Relaxed structures: MgPb2Se3

In MgPb2Se3, one Se atom in 18 (site 3 of 4) was replaced by S, Cl or Br. All runs used one cell of 36 atoms, in which the atoms and the lattice relaxed.

MgPb2Se3 (P-3m1), relaxed in r2SCAN+rVV10:
{"group": "P-3m1", "cell": {"a": 4.161, "c": 20.845}, "sites": [["Mg", "2d", "1/3", "2/3", 0.9273], ["Pb", "2c", 0, 0, 0.2333], ["Pb", "2d", "1/3", "2/3", 0.4111], ["Se", "1a", 0, 0, 0], ["Se", "1b", 0, 0, 0.5], ["Se", "2d", "1/3", "2/3", 0.1418], ["Se", "2d", "1/3", "2/3", 0.6779]]}

S substituting for Se (site 3 of 4) in MgPb2Se3 (P-3m1), 1 in 18, relaxed in r2SCAN:
{"group": "P-31m", "cell": {"a": 7.234, "c": 20.892}, "sites": [["Mg", "6k", 0, 0.3332, 0.927], ["Pb", "2e", 0, 0, 0.2342], ["Pb", "4h", "1/3", "2/3", 0.234], ["Pb", "6k", 0, 0.3269, 0.4128], ["S", "1b", 0, 0, 0.5], ["Se", "1a", 0, 0, 0], ["Se", "2c", "1/3", "2/3", 0], ["Se", "2d", "1/3", "2/3", 0.5], ["Se", "6k", 0, 0.3326, 0.1422], ["Se", "6k", 0, 0.3362, 0.6767]]}

S substituting for Se (site 3 of 4) in MgPb2Se3 (P-3m1), 1 in 18, relaxed in PBEsol:
{"group": "P-31m", "cell": {"a": 7.176, "c": 20.632}, "sites": [["Mg", "6k", 0, 0.3333, 0.0732], ["Pb", "2e", 0, 0, 0.2349], ["Pb", "4h", "1/3", "2/3", 0.2343], ["Pb", "6k", 0, 0.3265, 0.587], ["S", "1b", 0, 0, 0.5], ["Se", "1a", 0, 0, 0], ["Se", "2c", "1/3", "2/3", 0], ["Se", "2d", "1/3", "2/3", 0.5], ["Se", "6k", 0, 0.3325, 0.8573], ["Se", "6k", 0, 0.3367, 0.3236]]}

S substituting for Se (site 3 of 4) in MgPb2Se3 (P-3m1), 1 in 18, relaxed in r2SCAN+rVV10:
{"group": "P-31m", "cell": {"a": 7.195, "c": 20.799}, "sites": [["Mg", "6k", 0, 0.3332, 0.927], ["Pb", "2e", 0, 0, 0.2345], ["Pb", "4h", "1/3", "2/3", 0.2341], ["Pb", "6k", 0, 0.3268, 0.4128], ["S", "1b", 0, 0, 0.5], ["Se", "1a", 0, 0, 0], ["Se", "2c", "1/3", "2/3", 0], ["Se", "2d", "1/3", "2/3", 0.5], ["Se", "6k", 0, 0.3325, 0.1423], ["Se", "6k", 0, 0.3364, 0.6766]]}

S substituting for Se (site 3 of 4) in MgPb2Se3 (P-3m1), 1 in 18, relaxed in HSE06:
{"group": "P-31m", "cell": {"a": 7.235, "c": 20.805}, "sites": [["Mg", "6k", 0, 0.3332, 0.0728], ["Pb", "2e", 0, 0, 0.234], ["Pb", "4h", "1/3", "2/3", 0.2339], ["Pb", "6k", 0, 0.3269, 0.5873], ["S", "1b", 0, 0, 0.5], ["Se", "1a", 0, 0, 0], ["Se", "2c", "1/3", "2/3", 0], ["Se", "2d", "1/3", "2/3", 0.5], ["Se", "6k", 0, 0.3326, 0.8578], ["Se", "6k", 0, 0.3361, 0.3232]]}

Cl substituting for Se (site 3 of 4) in MgPb2Se3 (P-3m1), 1 in 18, relaxed in r2SCAN:
{"group": "P-31m", "cell": {"a": 7.172, "c": 21.361}, "sites": [["Cl", "1b", 0, 0, 0.5], ["Mg", "6k", 0, 0.3329, 0.0716], ["Pb", "2e", 0, 0, 0.2302], ["Pb", "4h", "1/3", "2/3", 0.2311], ["Pb", "6k", 0, 0.3435, 0.592], ["Se", "1a", 0, 0, 0], ["Se", "2c", "1/3", "2/3", 0], ["Se", "2d", "1/3", "2/3", 0.5], ["Se", "6k", 0, 0.3317, 0.8601], ["Se", "6k", 0, 0.3361, 0.3205]]}

Cl substituting for Se (site 3 of 4) in MgPb2Se3 (P-3m1), 1 in 18, relaxed in PBEsol:
{"group": "P-31m", "cell": {"a": 7.112, "c": 21.096}, "sites": [["Cl", "1b", 0, 0, 0.5], ["Mg", "6k", 0, 0.3332, 0.0719], ["Pb", "2e", 0, 0, 0.2313], ["Pb", "4h", "1/3", "2/3", 0.2314], ["Pb", "6k", 0, 0.3421, 0.5916], ["Se", "1a", 0, 0, 0], ["Se", "2c", "1/3", "2/3", 0], ["Se", "2d", "1/3", "2/3", 0.5], ["Se", "6k", 0, 0.3321, 0.8594], ["Se", "6k", 0, 0.3355, 0.3209]]}

Cl substituting for Se (site 3 of 4) in MgPb2Se3 (P-3m1), 1 in 18, relaxed in r2SCAN+rVV10:
{"group": "P-31m", "cell": {"a": 7.128, "c": 21.282}, "sites": [["Cl", "1b", 0, 0, 0.5], ["Mg", "6k", 0, 0.3331, 0.9284], ["Pb", "2e", 0, 0, 0.2306], ["Pb", "4h", "1/3", "2/3", 0.2311], ["Pb", "6k", 0, 0.3421, 0.4082], ["Se", "1a", 0, 0, 0], ["Se", "2c", "1/3", "2/3", 0], ["Se", "2d", "1/3", "2/3", 0.5], ["Se", "6k", 0, 0.3319, 0.14], ["Se", "6k", 0, 0.3361, 0.6794]]}

Br substituting for Se (site 3 of 4) in MgPb2Se3 (P-3m1), 1 in 18, relaxed in r2SCAN:
{"group": "P-31m", "cell": {"a": 7.186, "c": 21.409}, "sites": [["Br", "1b", 0, 0, 0.5], ["Mg", "6k", 0, 0.333, 0.0714], ["Pb", "2e", 0, 0, 0.2285], ["Pb", "4h", "1/3", "2/3", 0.2307], ["Pb", "6k", 0, 0.3516, 0.5936], ["Se", "1a", 0, 0, 0], ["Se", "2c", "1/3", "2/3", 0], ["Se", "2d", "1/3", "2/3", 0.5], ["Se", "6k", 0, 0.332, 0.3191], ["Se", "6k", 0, 0.3325, 0.8606]]}

Br substituting for Se (site 3 of 4) in MgPb2Se3 (P-3m1), 1 in 18, relaxed in PBEsol:
{"group": "P-31m", "cell": {"a": 7.126, "c": 21.143}, "sites": [["Br", "1b", 0, 0, 0.5], ["Mg", "6k", 0, 0.333, 0.0717], ["Pb", "2e", 0, 0, 0.2293], ["Pb", "4h", "1/3", "2/3", 0.2311], ["Pb", "6k", 0, 0.3502, 0.5932], ["Se", "1a", 0, 0, 0], ["Se", "2c", "1/3", "2/3", 0], ["Se", "2d", "1/3", "2/3", 0.5], ["Se", "6k", 0, 0.331, 0.3196], ["Se", "6k", 0, 0.3331, 0.86]]}

Br substituting for Se (site 3 of 4) in MgPb2Se3 (P-3m1), 1 in 18, relaxed in r2SCAN+rVV10:
{"group": "P-31m", "cell": {"a": 7.142, "c": 21.326}, "sites": [["Br", "1b", 0, 0, 0.5], ["Mg", "6k", 0, 0.3331, 0.0714], ["Pb", "2e", 0, 0, 0.2289], ["Pb", "4h", "1/3", "2/3", 0.2307], ["Pb", "6k", 0, 0.3505, 0.5934], ["Se", "1a", 0, 0, 0], ["Se", "2c", "1/3", "2/3", 0], ["Se", "2d", "1/3", "2/3", 0.5], ["Se", "6k", 0, 0.3318, 0.3193], ["Se", "6k", 0, 0.3328, 0.8605]]}
